Relaxed structures: TaSn2SSe5

One point defect at a time was put into TaSn2SSe5: S-on-Se antisite (site 2 of 5); Se vacancy (site 4 of 5); S-on-Se antisite (site 5 of 5). The perfect cell has 36 atoms. Its lattice was held, and the atoms relaxed.

TaSn2SSe5 (P3m1), relaxed in optB88-vdW (CP2K):
{"group": "P3m1", "cell": {"a": 3.766, "c": 18.49}, "sites": [["S", "1c", "2/3", "1/3", 0.5754], ["Se", "1b", "1/3", "2/3", 0.0922], ["Se", "1b", "1/3", "2/3", 0.4216], ["Se", "1b", "1/3", "2/3", 0.7454], ["Se", "1c", "2/3", "1/3", 0.2548], ["Se", "1c", "2/3", "1/3", 0.9132], ["Sn", "1a", 0, 0, 0.0026], ["Sn", "1a", 0, 0, 0.6565], ["Ta", "1a", 0, 0, 0.3383]]}

A neutral S-on-Se antisite (site 2 of 5) in TaSn2SSe5 (P3m1), 36-atom cell, relaxed in r2SCAN+D3(BJ) (our DFT code):
{"group": "P3m1", "cell": {"a": 7.38, "c": 18.517}, "sites": [["S", "1a", 0, 0, 0.5788], ["S", "1a", 0, 0, 0.9227], ["S", "3d", 0.0004, 0.5002, 0.579], ["Se", "1a", 0, 0, 0.2536], ["Se", "1c", "2/3", "1/3", 0.0885], ["Se", "1c", "2/3", "1/3", 0.4203], ["Se", "1c", "2/3", "1/3", 0.7449], ["Se", "3d", 0.001, 0.5005, 0.9142], ["Se", "3d", 0.1663, 0.3326, 0.7451], ["Se", "3d", 0.1665, 0.3329, 0.0891], ["Se", "3d", 0.1667, 0.3334, 0.4203], ["Se", "3d", 0.5, 0.0001, 0.2536], ["Sn", "1b", "1/3", "2/3", 0.0022], ["Sn", "1b", "1/3", "2/3", 0.6584], ["Sn", "3d", 0.3316, 0.1658, 0.0014], ["Sn", "3d", 0.3332, 0.1666, 0.6579], ["Ta", "1b", "1/3", "2/3", 0.337], ["Ta", "3d", 0.3332, 0.1666, 0.3371]]}

A neutral S-on-Se antisite (site 2 of 5) in TaSn2SSe5 (P3m1), 36-atom cell, relaxed in rVV10 (our DFT code):
{"group": "P3m1", "cell": {"a": 7.536, "c": 18.361}, "sites": [["S", "1a", 0, 0, 0.5761], ["S", "1a", 0, 0, 0.9193], ["S", "3d", 0.001, 0.5005, 0.5766], ["Se", "1a", 0, 0, 0.2523], ["Se", "1c", "2/3", "1/3", 0.0909], ["Se", "1c", "2/3", "1/3", 0.4226], ["Se", "1c", "2/3", "1/3", 0.748], ["Se", "3d", 0.0015, 0.5007, 0.9102], ["Se", "3d", 0.1658, 0.3316, 0.7484], ["Se", "3d", 0.1662, 0.3324, 0.0915], ["Se", "3d", 0.1667, 0.3334, 0.4226], ["Se", "3d", 0.5001, 0.0002, 0.2523], ["Sn", "1b", "1/3", "2/3", 0.0017], ["Sn", "1b", "1/3", "2/3", 0.6593], ["Sn", "3d", 0.3316, 0.1658, 0.0004], ["Sn", "3d", 0.3333, 0.1666, 0.6579], ["Ta", "1b", "1/3", "2/3", 0.3374], ["Ta", "3d", 0.3331, 0.1665, 0.3376]]}

A neutral S-on-Se antisite (site 2 of 5) in TaSn2SSe5 (P3m1), 36-atom cell, relaxed in r2SCAN+rVV10 (our DFT code):
{"group": "P3m1", "cell": {"a": 7.384, "c": 18.55}, "sites": [["S", "1a", 0, 0, 0.5787], ["S", "1a", 0, 0, 0.9228], ["S", "3d", 0.0006, 0.5003, 0.579], ["Se", "1a", 0, 0, 0.2537], ["Se", "1c", "2/3", "1/3", 0.0885], ["Se", "1c", "2/3", "1/3", 0.4202], ["Se", "1c", "2/3", "1/3", 0.7448], ["Se", "3d", 0.001, 0.5005, 0.9144], ["Se", "3d", 0.1661, 0.3323, 0.7451], ["Se", "3d", 0.1664, 0.3329, 0.0892], ["Se", "3d", 0.1667, 0.3334, 0.4202], ["Se", "3d", 0.5, 0.0001, 0.2536], ["Sn", "1b", "1/3", "2/3", 0.0023], ["Sn", "1b", "1/3", "2/3", 0.6586], ["Sn", "3d", 0.3317, 0.1658, 0.0015], ["Sn", "3d", 0.3332, 0.1666, 0.6579], ["Ta", "1b", "1/3", "2/3", 0.3369], ["Ta", "3d", 0.3333, 0.1666, 0.337]]}

A neutral S-on-Se antisite (site 2 of 5) in TaSn2SSe5 (P3m1), 36-atom cell, relaxed in optB88-vdW (CP2K):
{"group": "P3m1", "cell": {"a": 7.533, "c": 18.49}, "sites": [["S", "1a", 0, 0, 0.5758], ["S", "1a", 0, 0, 0.9204], ["S", "3d", 0.0009, 0.5004, 0.5762], ["Se", "1a", 0, 0, 0.2546], ["Se", "1c", "2/3", "1/3", 0.0903], ["Se", "1c", "2/3", "1/3", 0.4216], ["Se", "1c", "2/3", "1/3", 0.7459], ["Se", "3d", 0.0013, 0.5007, 0.9118], ["Se", "3d", 0.166, 0.3319, 0.7463], ["Se", "3d", 0.1662, 0.3324, 0.0909], ["Se", "3d", 0.1667, 0.3334, 0.4215], ["Se", "3d", 0.5001, 0.0001, 0.2546], ["Sn", "1b", "1/3", "2/3", 0.0021], ["Sn", "1b", "1/3", "2/3", 0.6582], ["Sn", "3d", 0.3318, 0.1659, 0.001], ["Sn", "3d", 0.3333, 0.1666, 0.657], ["Ta", "1b", "1/3", "2/3", 0.3381], ["Ta", "3d", 0.3332, 0.1666, 0.3382]]}

A neutral Se vacancy (site 4 of 5) in TaSn2SSe5 (P3m1), 36-atom cell, relaxed in r2SCAN+D3(BJ) (our DFT code):
35
Lattice="3.6902 -6.3916 0 -7.3803 0 0 0 0 -18.5166" pbc="T T T"
Sn -3.641 -6.186 -18.347
Sn -5.342 -3.24 -18.347
Se 0.077 -4.22 -16.979
Se -3.295 -4.022 -16.986
Se -1.78 -1.004 -16.979
Se -5.495 -1.032 -16.886
Se -1.845 -5.318 -13.77
Se 1.85 -5.313 -13.775
Se -3.692 -2.119 -13.77
Se -0.01 -2.126 -13.77
Sn -0.004 -6.383 -12.162
Sn 3.682 -6.386 -12.161
Sn -1.853 -3.19 -12.154
Sn 1.837 -3.191 -12.161
S -3.701 -4.257 -10.694
S -0.011 -4.26 -10.694
S -5.547 -1.062 -10.699
S -1.859 -1.06 -10.694
Se -1.941 -5.374 -7.756
Se 1.735 -5.379 -7.756
Se -3.789 -2.174 -7.756
Se -0.103 -2.18 -7.765
Ta -1.946 -3.244 -6.216
Ta 1.745 -3.245 -6.228
Ta -3.799 -0.053 -6.198
Ta -0.101 -0.046 -6.228
Se -3.792 -4.31 -4.682
Se -0.102 -4.305 -4.66
Se -5.653 -1.123 -4.679
Se -1.943 -1.116 -4.66
Se -1.952 -5.511 -1.699
Se -3.913 -2.115 -1.699
Se 1.874 -5.299 -1.632
Sn -1.526 -3.001 -0.536
Sn 0.024 -6.367 -0.065

A neutral Se vacancy (site 4 of 5) in TaSn2SSe5 (P3m1), 36-atom cell, relaxed in rVV10 (our DFT code):
35
Lattice="3.768 -6.5263 0 -7.5359 0 0 0 0 -18.3611" pbc="T T T"
Sn -3.698 -6.309 -18.148
Sn -5.438 -3.295 -18.148
Se 0.067 -4.288 -16.782
Se -3.335 -4.09 -16.777
Se -1.805 -1.045 -16.782
Se -5.583 -1.037 -16.654
Se -1.877 -5.425 -13.711
Se 1.897 -5.42 -13.723
Se -3.762 -2.161 -13.711
Se -0.012 -2.171 -13.712
Sn -0.001 -6.516 -12.065
Sn 3.759 -6.52 -12.063
Sn 1.875 -3.258 -12.063
Sn -1.892 -3.257 -12.047
S -0.013 -4.353 -10.557
S -3.782 -4.348 -10.556
S -5.667 -1.086 -10.566
S -1.901 -1.082 -10.557
Se -1.991 -5.491 -7.733
Se 1.76 -5.499 -7.728
Se -3.877 -2.226 -7.733
Se -0.117 -2.232 -7.74
Ta -1.998 -3.318 -6.167
Ta 1.778 -3.316 -6.192
Ta -0.108 -0.049 -6.192
Ta -3.897 -0.064 -6.15
Se -3.883 -4.407 -4.621
Se -0.113 -4.402 -4.595
Se -5.786 -1.155 -4.618
Se -1.994 -1.143 -4.595
Se -1.995 -5.644 -1.737
Se 1.93 -5.401 -1.658
Se -4.011 -2.153 -1.737
Sn -1.562 -3.067 -0.592
Sn 0.045 -6.49 -0.056

A neutral Se vacancy (site 4 of 5) in TaSn2SSe5 (P3m1), 36-atom cell, relaxed in r2SCAN+rVV10 (our DFT code):
35
Lattice="3.6921 -6.3949 0 -7.3842 0 0 0 0 -18.5497" pbc="T T T"
Sn -3.646 -6.193 -18.383
Sn -5.349 -3.243 -18.383
Se 0.074 -4.225 -17.009
Se -3.301 -4.027 -17.02
Se -1.785 -1.005 -17.009
Se -5.5 -1.033 -16.918
Se -1.846 -5.32 -13.795
Se 1.851 -5.316 -13.801
Se -3.693 -2.12 -13.795
Se -0.01 -2.127 -13.796
Sn -0.003 -6.386 -12.186
Sn 3.684 -6.389 -12.184
Sn -1.853 -3.191 -12.178
Sn 1.838 -3.192 -12.184
S -3.703 -4.259 -10.714
S -0.011 -4.262 -10.715
S -5.55 -1.062 -10.72
S -1.859 -1.06 -10.715
Se -1.94 -5.376 -7.767
Se 1.738 -5.381 -7.766
Se -3.789 -2.174 -7.767
Se -0.101 -2.179 -7.775
Ta -1.946 -3.245 -6.225
Ta 1.75 -3.245 -6.238
Ta -3.8 -0.052 -6.207
Ta -0.099 -0.044 -6.238
Se -3.792 -4.311 -4.69
Se -0.1 -4.306 -4.669
Se -5.654 -1.122 -4.688
Se -1.942 -1.115 -4.669
Se -1.954 -5.513 -1.702
Se -3.914 -2.118 -1.702
Se 1.872 -5.303 -1.635
Sn -1.531 -3.005 -0.529
Sn 0.022 -6.372 -0.065

A neutral Se vacancy (site 4 of 5) in TaSn2SSe5 (P3m1), 36-atom cell, relaxed in optB88-vdW (CP2K):
35
Lattice="3.7664 -6.5236 0 -7.5328 0 0 0 0 -18.4895" pbc="T T T"
Sn -3.703 -6.313 -18.269
Sn -5.445 -3.296 -18.269
Se 0.057 -4.288 -16.927
Se -3.344 -4.094 -16.916
Se -1.811 -1.053 -16.927
Se -5.582 -1.037 -16.783
Se -1.875 -5.421 -13.769
Se 1.895 -5.419 -13.783
Se -3.759 -2.159 -13.769
Se -0.01 -2.169 -13.77
Sn 0.001 -6.512 -12.131
Sn 3.76 -6.516 -12.132
Sn -1.888 -3.254 -12.113
Sn 1.878 -3.255 -12.132
S -3.778 -4.345 -10.623
S -0.008 -4.348 -10.623
S -5.661 -1.083 -10.633
S -1.896 -1.079 -10.623
Se -1.982 -5.484 -7.771
Se 1.769 -5.492 -7.767
Se -3.866 -2.22 -7.771
Se -0.108 -2.226 -7.776
Ta -1.99 -3.313 -6.224
Ta 1.785 -3.31 -6.248
Ta -3.885 -0.058 -6.209
Ta -0.1 -0.045 -6.248
Se -3.873 -4.4 -4.696
Se -0.104 -4.396 -4.674
Se -5.774 -1.148 -4.697
Se -1.985 -1.138 -4.674
Se -2.014 -5.669 -1.737
Se 1.922 -5.403 -1.652
Se -4.043 -2.156 -1.737
Sn -1.588 -3.081 -0.627
Sn 0.04 -6.49 -0.061

A neutral S-on-Se antisite (site 5 of 5) in TaSn2SSe5 (P3m1), 36-atom cell, relaxed in r2SCAN+D3(BJ) (our DFT code):
{"group": "P3m1", "cell": {"a": 7.38, "c": 18.517}, "sites": [["S", "1a", 0, 0, 0.2609], ["S", "1a", 0, 0, 0.5782], ["S", "3d", 0.5001, 0.0001, 0.5783], ["Se", "1a", 0, 0, 0.9157], ["Se", "1c", "2/3", "1/3", 0.0905], ["Se", "1c", "2/3", "1/3", 0.417], ["Se", "1c", "2/3", "1/3", 0.7444], ["Se", "3d", 0.0008, 0.5004, 0.9161], ["Se", "3d", 0.166, 0.332, 0.0909], ["Se", "3d", 0.1667, 0.3333, 0.7443], ["Se", "3d", 0.1675, 0.335, 0.42], ["Se", "3d", 0.5004, 0.0007, 0.2529], ["Sn", "1b", "1/3", "2/3", 0.0041], ["Sn", "1b", "1/3", "2/3", 0.6573], ["Sn", "3d", 0.3332, 0.1666, 0.0032], ["Sn", "3d", 0.3334, 0.1667, 0.6573], ["Ta", "1b", "1/3", "2/3", 0.3345], ["Ta", "3d", 0.3237, 0.1618, 0.3361]]}

A neutral S-on-Se antisite (site 5 of 5) in TaSn2SSe5 (P3m1), 36-atom cell, relaxed in rVV10 (our DFT code):
{"group": "P3m1", "cell": {"a": 7.536, "c": 18.361}, "sites": [["S", "1a", 0, 0, 0.2598], ["S", "1a", 0, 0, 0.5756], ["S", "3d", 0.5001, 0.0001, 0.5756], ["Se", "1a", 0, 0, 0.9117], ["Se", "1c", "2/3", "1/3", 0.0928], ["Se", "1c", "2/3", "1/3", 0.4184], ["Se", "1c", "2/3", "1/3", 0.7475], ["Se", "3d", 0.0014, 0.5007, 0.9124], ["Se", "3d", 0.1654, 0.3308, 0.0935], ["Se", "3d", 0.1667, 0.3334, 0.7473], ["Se", "3d", 0.1679, 0.3357, 0.4225], ["Se", "3d", 0.5006, 0.0011, 0.2519], ["Sn", "1b", "1/3", "2/3", 0.004], ["Sn", "1b", "1/3", "2/3", 0.6572], ["Sn", "3d", 0.3332, 0.1666, 0.0023], ["Sn", "3d", 0.3334, 0.1667, 0.6574], ["Ta", "1b", "1/3", "2/3", 0.3335], ["Ta", "3d", 0.3195, 0.1597, 0.3371]]}

A neutral S-on-Se antisite (site 5 of 5) in TaSn2SSe5 (P3m1), 36-atom cell, relaxed in r2SCAN+rVV10 (our DFT code):
{"group": "P3m1", "cell": {"a": 7.384, "c": 18.55}, "sites": [["S", "1a", 0, 0, 0.2609], ["S", "1a", 0, 0, 0.5782], ["S", "3d", 0.5001, 0.0001, 0.5782], ["Se", "1a", 0, 0, 0.9158], ["Se", "1c", "2/3", "1/3", 0.0905], ["Se", "1c", "2/3", "1/3", 0.4169], ["Se", "1c", "2/3", "1/3", 0.7443], ["Se", "3d", 0.0008, 0.5004, 0.9162], ["Se", "3d", 0.166, 0.3319, 0.0909], ["Se", "3d", 0.1667, 0.3334, 0.7442], ["Se", "3d", 0.1675, 0.3349, 0.42], ["Se", "3d", 0.5004, 0.0007, 0.253], ["Sn", "1b", "1/3", "2/3", 0.0041], ["Sn", "1b", "1/3", "2/3", 0.6572], ["Sn", "3d", 0.3332, 0.1666, 0.0032], ["Sn", "3d", 0.3334, 0.1667, 0.6573], ["Ta", "1b", "1/3", "2/3", 0.3344], ["Ta", "3d", 0.3235, 0.1617, 0.3362]]}

A neutral S-on-Se antisite (site 5 of 5) in TaSn2SSe5 (P3m1), 36-atom cell, relaxed in optB88-vdW (CP2K):
{"group": "P3m1", "cell": {"a": 7.533, "c": 18.49}, "sites": [["S", "1a", 0, 0, 0.2621], ["S", "1a", 0, 0, 0.5751], ["S", "3d", 0.5, 0, 0.5751], ["Se", "1a", 0, 0, 0.9137], ["Se", "1c", "2/3", "1/3", 0.0926], ["Se", "1c", "2/3", "1/3", 0.4172], ["Se", "1c", "2/3", "1/3", 0.7453], ["Se", "3d", 0.0013, 0.5006, 0.9142], ["Se", "3d", 0.1655, 0.331, 0.0932], ["Se", "3d", "1/6", 0.3333, 0.7452], ["Se", "3d", 0.1679, 0.3357, 0.4212], ["Se", "3d", 0.5004, 0.0009, 0.2539], ["Sn", "1b", "1/3", "2/3", 0.0048], ["Sn", "1b", "1/3", "2/3", 0.6562], ["Sn", "3d", 0.3332, 0.1666, 0.0032], ["Sn", "3d", 0.3333, 0.1667, 0.6563], ["Ta", "1b", "1/3", "2/3", 0.3338], ["Ta", "3d", 0.3194, 0.1597, 0.3375]]}
